Ir5Ni2Ge4 (P3m1)

Ir5Ni2Ge4 was built from Co5Ni2Ge4 (P3m1; itself made from Co7Ge4 by substitution) by replacing Co by Ir.

Method
VASP relaxed the cell in r2SCAN, with PBE PAW potentials (Ni, Ge_d, Ir), a 500 eV cutoff, Gaussian smearing of 0.1 eV. A copy was also relaxed with the machine-learned potential MACE-MPA-0.

Computing times, on virtual CPUs of a shared Intel Xeon server
Method | k-points | One run
r2SCAN (VASP) | 10×10×4 | not given
r2SCAN (GPAW) | 10×10×4 | 7.6 min on 8 CPUs
MACE-MPA-0 | n/a | under 1 s on 1 CPU
One run is the wall time to compute the 11-atom cell from scratch, at fixed geometry with those k-points, plus any analysis of its bands, orbitals and charges, which differs between methods.

A machine-learned potential finds that this structure, once disturbed, distorts and gains at least 24 meV per atom. The properties listed below are for a state with no moment on Ni. The density of states is a broadened average over interpolated bands, and can be 20% or more from the value at the Fermi level itself.

Structure
The crystal is trigonal (P3m1). Its primitive cell in extended XYZ format, in Å:
11
Lattice="4.0414 0 0 -2.0207 3.5 0 0 0 11.2839" pbc="T T T"
Ir 0 0 10.18
Ir 0 0 1.586
Ir 0 0 6.682
Ir 2.021 1.167 4.968
Ir 0 2.333 8.393
Ni 0 0 4.065
Ni 0 2.333 3.289
Ge 2.021 1.167 8.914
Ge 2.021 1.167 2.455
Ge 0 2.333 0.014
Ge 0 2.333 5.875

Properties
Property | r2SCAN | MACE-MPA-0
Formation energy (eV/atom) | −0.115 | −0.085
Volume per atom (Å³) | 14.51 | 14.67
Density of states within 0.4 eV of E_F (states/eV per atom) | 0.54 | n/a

It has no band gap in r2SCAN, and the states at the Fermi level are mainly Ir d and Ni d.

Stability
At 0 K, MACE-MPA-0 finds a vibration that is very soft or unstable.